Relaxed structures: Ca3Ir2Ge4

In Ca3Ir2Ge4, one Ir atom in 8 was replaced by Mn, Fe or Co. All runs used one cell of 36 atoms, in which the atoms and the lattice relaxed.

Ca3Ir2Ge4 (C2/m), relaxed in PBEsol:
{"group": "C2/m", "cell": {"a": 10.884, "b": 4.299, "c": 8.127, "beta": 107.22}, "sites": [["Ca", "2a", 0, 0, 0], ["Ca", "4i", 0.1138, 0.5, 0.695], ["Ge", "4i", 0.0999, 0, 0.4057], ["Ge", "4i", 0.2228, 0.5, 0.0802], ["Ir", "4i", 0.1902, 0.5, 0.363]]}

Mn substituting for Ir in Ca3Ir2Ge4 (C2/m), 1 in 8, spin-polarized, relaxed in PBEsol:
36
Lattice="0 8.5792 0 2.384 -4.2896 -7.7663 -10.8795 0 0.0025" pbc="T T T"
Ca -3.051 -2.167 -7.738
Ca -3.051 2.167 -7.738
Ca -8.467 4.29 -7.712
Ge -0.823 4.29 -7.151
Ge -6.262 -2.125 -7.142
Ge -0.841 0 -7.149
Ge -6.262 2.125 -7.142
Ca 0.417 -2.14 -5.405
Ca -5.029 0 -5.392
Ca 0.417 2.14 -5.405
Ca -5.025 4.29 -5.404
Ir -1.87 4.29 -4.958
Ir -7.298 -2.161 -4.942
Ir -1.854 0 -4.944
Ir -7.298 2.161 -4.942
Ge -2.954 -2.143 -4.595
Ge -8.347 0 -4.615
Ge -2.954 2.143 -4.595
Ge -8.414 4.29 -4.599
Ge -0.126 0 -3.158
Ge -0.11 4.29 -3.198
Ge -5.585 2.188 -3.143
Ge -5.585 6.391 -3.143
Mn -6.695 4.29 -2.872
Ir -6.621 0 -2.817
Ir -1.197 2.153 -2.819
Ir -1.197 6.426 -2.819
Ca -3.482 0 -2.373
Ca -8.914 2.134 -2.365
Ca -3.471 4.29 -2.357
Ca -8.914 6.445 -2.365
Ge -7.654 0 -0.62
Ge -2.208 2.137 -0.615
Ge -7.61 4.29 -0.649
Ge -2.208 6.443 -0.615
Ca -10.869 4.29 -0.016

Mn substituting for Ir in Ca3Ir2Ge4 (C2/m), 1 in 8, spin-polarized, relaxed in r2SCAN (doubtful):
36
Lattice="0 8.6002 0 2.4245 -4.3001 -7.8344 -11.0726 0 0" pbc="T T T"
Ca -3.119 -2.184 -7.822
Ca -3.119 2.184 -7.822
Ca -8.637 4.3 -7.831
Ge -6.432 -2.14 -7.188
Ge -0.901 0 -7.222
Ge -6.432 2.14 -7.188
Ge -0.821 4.3 -7.199
Ca 0.43 -2.123 -5.45
Ca 0.43 2.123 -5.45
Ca -5.095 4.3 -5.451
Ca -5.107 0 -5.433
Ir -1.876 0 -4.993
Ir -1.897 4.3 -5.016
Ir -7.389 -2.196 -4.93
Ir -7.389 2.196 -4.93
Ge -8.598 4.3 -4.792
Ge -8.403 0 -4.668
Ge -2.968 -2.145 -4.635
Ge -2.968 2.145 -4.635
Ge -0.178 0 -3.177
Ge -5.609 2.136 -3.201
Ge -0.147 4.3 -3.243
Ge -5.609 6.465 -3.201
Mn -6.864 4.3 -2.91
Ir -6.724 0 -2.817
Ir -1.231 2.163 -2.836
Ir -1.231 6.437 -2.836
Ca -3.507 0 -2.389
Ca -9.115 2.116 -2.375
Ca -3.5 4.3 -2.377
Ca -9.115 6.484 -2.375
Ge -7.796 0 -0.621
Ge -2.235 2.143 -0.615
Ge -7.848 4.3 -0.558
Ge -2.235 6.457 -0.615
Ca -0.009 4.3 -0.05

Fe substituting for Ir in Ca3Ir2Ge4 (C2/m), 1 in 8, spin-polarized, relaxed in PBEsol:
36
Lattice="0 8.5685 0 2.3796 -4.2843 -7.7544 -10.8654 0 0.0008" pbc="T T T"
Ca -3.037 -2.168 -7.714
Ca -3.037 2.168 -7.714
Ca -8.458 4.284 -7.705
Ge -6.239 -2.122 -7.155
Ge -6.239 2.122 -7.155
Ge -0.833 0 -7.134
Ge -0.813 4.284 -7.137
Ca 0.422 -2.141 -5.39
Ca -5.022 0 -5.395
Ca 0.422 2.141 -5.39
Ca -5.041 4.284 -5.382
Ir -7.291 -2.151 -4.963
Ir -7.291 2.151 -4.963
Ir -1.852 0 -4.935
Ir -1.854 4.284 -4.944
Ge -2.949 -2.144 -4.59
Ge -8.349 0 -4.617
Ge -2.949 2.144 -4.59
Ge -8.353 4.284 -4.538
Ge -0.113 4.284 -3.166
Ge -0.124 0 -3.141
Ge -5.629 2.22 -3.117
Ge -5.629 6.349 -3.117
Fe -6.666 4.284 -2.865
Ir -6.623 0 -2.821
Ir -1.207 2.147 -2.812
Ir -1.207 6.422 -2.812
Ca -3.503 0 -2.371
Ca -8.891 2.134 -2.372
Ca -3.488 4.284 -2.357
Ca -8.891 6.434 -2.372
Ge -7.549 4.284 -0.724
Ge -7.649 0 -0.619
Ge -2.222 2.139 -0.616
Ge -2.222 6.43 -0.616
Ca -10.85 4.284 -0.01

Fe substituting for Ir in Ca3Ir2Ge4 (C2/m), 1 in 8, spin-polarized, relaxed in r2SCAN (doubtful):
36
Lattice="0 8.6168 0 2.4082 -4.3084 -7.8298 -11.0012 0 -0.0009" pbc="T T T"
Ca -3.088 -2.174 -7.805
Ca -3.088 2.174 -7.805
Ca -8.573 4.308 -7.801
Ge -6.366 -2.148 -7.215
Ge -0.849 0 -7.211
Ge -6.366 2.148 -7.215
Ge -0.824 4.308 -7.212
Ca 0.431 -2.15 -5.443
Ca -5.083 0 -5.445
Ca 0.431 2.15 -5.443
Ca -5.094 4.308 -5.437
Ir -7.378 -2.166 -4.999
Ir -1.867 0 -5.003
Ir -7.378 2.166 -4.999
Ir -1.873 4.308 -5.01
Ge -8.417 0 -4.658
Ge -2.949 -2.153 -4.642
Ge -2.949 2.153 -4.642
Ge -8.433 4.308 -4.619
Ge -0.173 0 -3.185
Ge -5.681 2.194 -3.181
Ge -0.148 4.308 -3.219
Ge -5.681 6.423 -3.181
Ir -6.708 0 -2.843
Ir -1.226 2.165 -2.833
Fe -6.733 4.308 -2.821
Ir -1.226 6.452 -2.833
Ca -3.527 0 -2.399
Ca -9.024 2.135 -2.386
Ca -3.511 4.308 -2.384
Ca -9.024 6.482 -2.386
Ge -7.737 0 -0.629
Ge -2.225 2.15 -0.618
Ge -7.722 4.308 -0.638
Ge -2.225 6.467 -0.618
Ca -10.98 4.308 -0.024

Co substituting for Ir in Ca3Ir2Ge4 (C2/m), 1 in 8, relaxed in PBEsol:
36
Lattice="0 8.5635 0 2.3743 -4.2818 -7.7502 -10.8653 0 -0.0066" pbc="T T T"
Ca -3.039 -2.17 -7.705
Ca -3.039 2.17 -7.705
Ca -8.466 4.282 -7.732
Ge -6.236 -2.125 -7.157
Ge -6.236 2.125 -7.157
Ge -0.842 0 -7.128
Ge -0.81 4.282 -7.126
Ca 0.417 -2.139 -5.387
Ca -5.015 0 -5.407
Ca 0.417 2.139 -5.387
Ca -5.044 4.282 -5.374
Ir -7.287 -2.145 -4.96
Ir -7.287 2.145 -4.96
Ir -1.857 0 -4.926
Ir -1.853 4.282 -4.934
Ge -2.952 -2.145 -4.586
Ge -8.369 0 -4.624
Ge -2.952 2.145 -4.586
Ge -8.343 4.282 -4.572
Ge -0.112 4.282 -3.155
Ge -0.122 0 -3.14
Ge -5.628 2.213 -3.115
Ge -5.628 6.351 -3.115
Co -6.675 4.282 -2.888
Ir -6.633 0 -2.843
Ir -1.206 2.144 -2.81
Ir -1.206 6.42 -2.81
Ca -3.517 0 -2.366
Ca -8.895 2.144 -2.38
Ca -3.491 4.282 -2.355
Ca -8.895 6.42 -2.38
Ge -7.564 4.282 -0.724
Ge -7.654 0 -0.634
Ge -2.227 2.138 -0.618
Ge -2.227 6.426 -0.618
Ca -10.85 4.282 -0.02

Co substituting for Ir in Ca3Ir2Ge4 (C2/m), 1 in 8, relaxed in r2SCAN:
36
Lattice="0 8.5862 0 2.4052 -4.2931 -7.8091 -11.0127 0 -0.0085" pbc="T T T"
Ca -3.085 -2.172 -7.769
Ca -3.085 2.172 -7.769
Ca -8.583 4.293 -7.793
Ge -6.333 -2.134 -7.211
Ge -0.864 0 -7.188
Ge -6.333 2.134 -7.211
Ge -0.83 4.293 -7.185
Ca 0.428 -2.142 -5.424
Ca -5.081 0 -5.444
Ca 0.428 2.142 -5.424
Ca -5.104 4.293 -5.412
Ir -7.376 -2.154 -5.003
Ir -1.87 0 -4.975
Ir -7.376 2.154 -5.003
Ir -1.864 4.293 -4.983
Ge -8.441 0 -4.661
Ge -2.952 -2.15 -4.627
Ge -2.952 2.15 -4.627
Ge -8.428 4.293 -4.612
Ge -0.162 0 -3.164
Ge -0.151 4.293 -3.179
Ge -5.739 2.219 -3.138
Ge -5.739 6.367 -3.138
Ir -6.732 0 -2.852
Co -6.784 4.293 -2.902
Ir -1.234 2.15 -2.823
Ir -1.234 6.436 -2.823
Ca -3.567 0 -2.39
Ca -9.024 2.149 -2.401
Ca -3.541 4.293 -2.38
Ca -9.024 6.438 -2.401
Ge -7.667 4.293 -0.723
Ge -7.75 0 -0.635
Ge -2.249 2.143 -0.62
Ge -2.249 6.443 -0.62
Ca -10.998 4.293 -0.022
